Relaxed structures: HgZn3S4

In strained HgZn3S4, one Hg atom in 4 was replaced by Cu or Sb. All runs used one cell of 32 atoms, in which the atoms and the lattice normal to the strained plane relaxed.

Cu substituting for Hg in HgZn3S4 (P-4m2), under +1.2% of biaxial strain in the (001) plane (on the ordered crystal's own axes), 1 in 4, spin-polarized, relaxed in PBEsol:
{"group": "I-4m2", "cell": {"a": 7.806, "c": 21.377}, "sites": [["Cu", "2a", 0, 0, 0], ["Hg", "2b", 0, 0, 0.5], ["Hg", "4f", 0, 0.5, 0.0047], ["S", "8i", 0, 0.2277, 0.0667], ["S", "8i", 0, 0.2472, 0.8082], ["S", "8i", 0, 0.2532, 0.5729], ["S", "8i", 0, 0.2541, 0.3122], ["Zn", "2c", 0, 0.5, 0.25], ["Zn", "2d", 0, 0.5, 0.75], ["Zn", "4e", 0, 0, 0.2537], ["Zn", "16j", 0.2445, 0.2457, 0.1293]]}

Sb substituting for Hg in HgZn3S4 (P-4m2), under +1.2% of biaxial strain in the (001) plane (on the ordered crystal's own axes), 1 in 4, spin-polarized, relaxed in PBEsol:
{"group": "I-4m2", "cell": {"a": 7.806, "c": 22.252}, "sites": [["Hg", "2b", 0, 0, 0.5], ["Hg", "4f", 0, 0.5, 0.5011], ["S", "8i", 0, 0.2474, 0.3072], ["S", "8i", 0, 0.2486, 0.5739], ["S", "8i", 0, 0.2518, 0.8091], ["S", "8i", 0, 0.2604, 0.0786], ["Sb", "2a", 0, 0, 0], ["Zn", "2c", 0, 0.5, 0.25], ["Zn", "2d", 0, 0.5, 0.75], ["Zn", "4e", 0, 0, 0.248], ["Zn", "16j", 0.2445, 0.2479, 0.6339]]}
